YSc2AlN4 (P1)

YSc2AlN4 was derived from YSc2AlN4 (Cm; itself made from ScN by substitution) by rearranging the Sc and Y atoms into a pattern of space group P1.

Structure relaxed by PBEsol in the program GPAW. Also run on that structure: the hybrid HSE06 (VASP). Relaxed separately: the machine-learned potential PET-OMAD-S.

Computing times, on virtual CPUs of a shared server
Method | k-points | One run
PBEsol (GPAW) | 5×5×5 | 15 min on 8 CPUs
SCAN (VASP) | 5×5×5 | not given
HSE06 (VASP) | 3×3×3 | not given
PET-OMAD-S | n/a | under 1 s on 1 CPU
One run is the wall time to compute the 16-atom cell from scratch, at fixed geometry with those k-points, plus any analysis of its bands, orbitals and charges, which differs between methods.

The HSE06 k-mesh misses a band edge, which was reached by a step of 0.47 eV along the PBEsol bands.

The crystal is triclinic, P1 (No. 1), with a = 5.473 Å, b = 6.323 Å, c = 6.393 Å, α = 60.5°, β = 74.5°, γ = 73.3°. Its sites are N (0.774, 0.874, 0.384), (0.764, 0.351, 0.396), (0.754, 0.892, 0.854), (0.750, 0.377, 0.857), (0.235, 0.135, 0.612), (0.232, 0.632, 0.617), (0.264, 0.128, 0.111), (0.266, 0.630, 0.108); Al (0.980, 0.996, 0.519), (0.991, 0.489, 0.525); Sc (0.004, 0.002, 0.997), (0.493, 0.754, 0.748), (0.498, 0.249, 0.750), (0.496, 0.246, 0.257); Y (0.997, 0.496, 0.006), (0.504, 0.746, 0.259).

Band gap (eV): PBEsol gives 0.34, HSE06 gives 1.43
Formation energy (eV/atom): PBEsol gives −1.676, PET-OMAD-S gives −1.703
Volume per atom (Å³): PBEsol gives 11.39, PET-OMAD-S gives 11.38
Bulk modulus (GPa): PET-OMAD-S gives 173

In PBEsol the gap is indirect; the valence edge is mainly N p; the conduction edge is mainly Sc d and Y d.

At 0 K, PET-OMAD-S finds no imaginary vibration in a supercell of 32 atoms. In PBEsol another ordering, of space group Cm, lies 26 meV/atom lower.